Tetragonal Mg5LaY2 from first principles

The starting structure is a calculated one from the Alexandria database (agm005962435).

How was it computed?
r2SCAN: meta-GGA DFT (our DFT code), gave the structure
HSE06: hybrid DFT (our DFT code), at the r2SCAN geometry
PBEsol: plane-wave DFT (our DFT code), relaxed for itself
PET-OMAD-S: machine-learned potential, relaxed for itself

Computing times, on virtual CPUs of a shared AMD EPYC server
Method | k-points | One run
r2SCAN (our DFT code) | 8×8×8 | 47 s on 1 CPU
r2SCAN (VASP) | 8×8×8 | not given
PBEsol (our DFT code) | 8×8×8 | 35 s on 1 CPU
HISS (our DFT code) | 8×8×8 | 38 s on 16 CPUs
HSE06 (our DFT code) | 8×8×8 | 38 s on 16 CPUs
PET-OMAD-S | n/a | under 1 s on 1 CPU
One run is the wall time to compute the 8-atom cell from scratch, at fixed geometry with those k-points, plus any analysis of its bands, orbitals and charges, which differs between methods.

HSE06 tends to make a metal's bands too wide and its moments too large, so a GGA is often nearer to measurement. The density of states is a broadened average over interpolated bands, and can be 20% or more from the value at the Fermi level itself.

What does the calculation predict?
Formation energy (eV/atom): r2SCAN gives −0.122, PBEsol gives −0.096, PET-OMAD-S gives −0.075
Volume per atom (Å³): r2SCAN gives 27.18, PBEsol gives 26.26, PET-OMAD-S gives 26.35
Bulk modulus (GPa): PBEsol gives 41, PET-OMAD-S gives 37
Density of states at E_F (states/eV per atom): r2SCAN gives 0.70, HSE06 gives 0.56, PBEsol gives 0.84
Shear modulus (GPa): PBEsol gives 25, PET-OMAD-S gives 18
Debye temperature from elasticity (K): PBEsol gives 297, PET-OMAD-S gives 254
Highest phonon at Γ (cm⁻¹): PBEsol gives 228, PET-OMAD-S gives 218

It has no band gap in r2SCAN. It has none in HISS or HSE06 either.

What is known of its stability?
At 0 K, PBEsol finds no imaginary vibration at the zone centre.

Where are the atoms?
{"space_group": "I4/mmm (No. 139)", "abc_angstrom": [5.335, 5.335, 15.277], "angles": [90, 90, 90], "sites": [["Mg", "2b", 0, 0, 0.5], ["Mg", "8g", 0, 0.5, 0.1229], ["Y", "4e", 0, 0, 0.2611], ["La", "2a", 0, 0, 0]]}